Ca2Ir4ZnGe3 (P-4m2)

The starting structure is a calculated one from the Alexandria database (agm004511153).

Our DFT code relaxed the cell in r2SCAN, with our DFT code's soft PAW datasets, plane waves to 500 eV, Gaussian smearing of 0.1 eV. A copy was also relaxed with PBEsol (our DFT code), the machine-learned potential PET-OMAD-S and TM (VASP).

Computing times, on virtual CPUs of a shared AMD EPYC server
Method | k-points | One run
r2SCAN (our DFT code) | 8×8×3 | 90 s on 1 CPU
PBEsol (our DFT code) | 8×8×3 | 52 s on 1 CPU
r2SCAN+rVV10 (VASP) | 8×8×3 | not given
TM (VASP) | 8×8×3 | not given
HSE06 (our DFT code) | 8×8×3 | 2.2 min on 6 CPUs
PET-OMAD-S | n/a | under 1 s on 1 CPU
One run is the wall time to compute the 10-atom cell from scratch, at fixed geometry with those k-points, plus any analysis of its bands, orbitals and charges, which differs between methods.

TM is Tao and Mo's meta-GGA, which comes from an expansion of the density matrix. The density of states is a broadened average over interpolated bands, and can be 20% or more from the value at the Fermi level itself.

The crystal is tetragonal (P-4m2). Its primitive cell in fractional coordinates:
a, b, c = 4.173, 4.173, 10.239 Å; α, β, γ = 90°, 90°, 90°
Ca 0 0.5 0.2506
Ca 0.5 0 0.7494
Zn 0.5 0.5 0.5
Ge 0 0 0.5
Ge 0 0.5 0.8712
Ge 0.5 0 0.1288
Ir 0 0 0
Ir 0.5 0.5 0
Ir 0 0.5 0.634
Ir 0.5 0 0.366

Formation energy (eV/atom): r2SCAN gives −0.665, PBEsol gives −0.586, PET-OMAD-S gives −0.584, TM gives −0.557
Volume per atom (Å³): r2SCAN gives 17.83, PBEsol gives 17.61, PET-OMAD-S gives 17.60, TM gives 17.61
Bulk modulus (GPa): r2SCAN gives 148, PBEsol gives 148, PET-OMAD-S gives 141
Density of states at E_F (states/eV per atom): r2SCAN gives 0.33, PBEsol gives 0.35, TM gives 0.35
Shear modulus (GPa): r2SCAN gives 47, PBEsol gives 44, PET-OMAD-S gives 40
Debye temperature from elasticity (K): r2SCAN gives 270, PBEsol gives 263, PET-OMAD-S gives 250
Highest phonon at Γ (cm⁻¹): PBEsol gives 289, PET-OMAD-S gives 280

It has no band gap in r2SCAN. It has none in HSE06 either.

At 0 K, PBEsol finds no imaginary vibration at the zone centre.